Crystal record: Li2NiAs2O7 (Imma)

The starting structure is that of Li2PdP2O7 (Imma), with Pd replaced by Ni, and P replaced by As.

VASP relaxed the atoms and the lattice in PBE+U, with PBE PAW potentials (Li_sv, O, Ni_pv, As), a 520 eV cutoff, Gaussian smearing of 0.05 eV, U = 6.2 eV on Ni d and 4×4×4 k-points along the computed cell's own vectors. r2SCAN was run once at that geometry, with no U, from the same starting spins. The spins are collinear and spin–orbit coupling is left out, so no moment has an orbital part. An atom's moment is the part within a sphere round it, so the atoms' moments needn't add up to the cell's. In a test, such moments on V to Ni lay typically 0.2 to 0.4 μB from measured ordered moments. In a test, a search of spin orders like the one below ended with antiparallel spins for three in four known antiferromagnets, and with parallel ones for seven in eight ferromagnets.

Computing times, on virtual CPUs of a shared Intel Xeon server
Method | k-points | Work | Runs | Total CPU time
PBE+U (VASP) | 4×4×4 | 1 cell of 24 atoms, relaxed | 7 | 5.2 h
r2SCAN (VASP) | 4×4×4 | 1 cell of 24 atoms, fixed geometry | 1 | 97 min
A total includes any relaxation, mostly from another method's geometry, and further runs for band edges, spin states, other properties or references, whose cells and meshes can differ.

The PBE+U formation energy is against the pure elements, each relaxed by the same method but with no U on Ni. It includes the fitted corrections of Wang et al. (2021) that the Materials Project uses: −0.687 eV for each O and −2.541 eV for each Ni. In a test on known compounds, such values lay typically 0.05 eV per atom from measured enthalpies, and over 0.18 in one case of ten. It doesn't show whether the crystal is stable against other compounds.

The crystal is orthorhombic (Imma). Its 24-atom cell in POSCAR format:
Li2NiAs2O7
1.0
-3.457 6.7782 3.6555
3.457 -6.7782 3.6555
3.457 6.7782 -3.6555
Li O Ni As
4 14 2 4
Direct
0.7788 0 0.2788
0.2212 0 0.7212
0.7788 0.5 0.7788
0.2212 0.5 0.2212
0.7164 0.3724 0.9382
0.9342 0.3724 0.156
0.0658 0.2218 0.4382
0.4416 0.6916 0.75
0.5584 0.3084 0.25
0.6674 0.711 0.9564
0.2836 0.2218 0.656
0.7164 0.7782 0.344
0.3326 0.289 0.0436
0.0658 0.6276 0.844
0.7455 0.289 0.4564
0.9342 0.7782 0.5618
0.2545 0.711 0.5436
0.2836 0.6276 0.0618
0 0.5 0
0 0 0.5
0.5767 0.4391 0.1375
0.8016 0.4391 0.3625
0.4233 0.5609 0.8625
0.1984 0.5609 0.6375

Spin moments in μB, in the same order of atoms:
PBE+U: 0.00 0.00 0.00 0.00 0.04 0.04 −0.04 0.00 0.00 0.00 −0.04 −0.04 0.00 0.04 0.00 −0.04 0.00 0.04 1.78 −1.78 0.00 0.00 0.00 0.00
r2SCAN: 0.00 0.00 0.00 0.00 0.06 0.06 −0.06 0.00 0.00 0.00 −0.06 −0.06 0.00 0.06 0.00 −0.06 0.00 0.06 1.68 −1.68 0.00 0.00 0.00 0.00

Net spin moment of the 24-atom cell: PBE+U gives 0.00 μB, r2SCAN gives 0.00 μB
Formation energy: PBE+U gives −1.827 eV/atom
Volume: PBE+U gives 14.28 Å³ per atom

In PBE+U the state given has antiparallel spins that cancel, and a gap at the computed k-points. Its spins started with sizes of 3 μB on Ni. The crystal was first relaxed from a start with parallel spins, and one other pattern of signs was then tried at that geometry. That lay 2 meV per atom of Ni below the first state, so it was relaxed in its turn and is the one given. The first had parallel spins, with a net moment of 4.00 μB for this cell. So small a difference leaves the true order open. The relaxation kept the symmetry of the atoms and their starting spins. Any distortions of under 0.02 Å were then averaged out.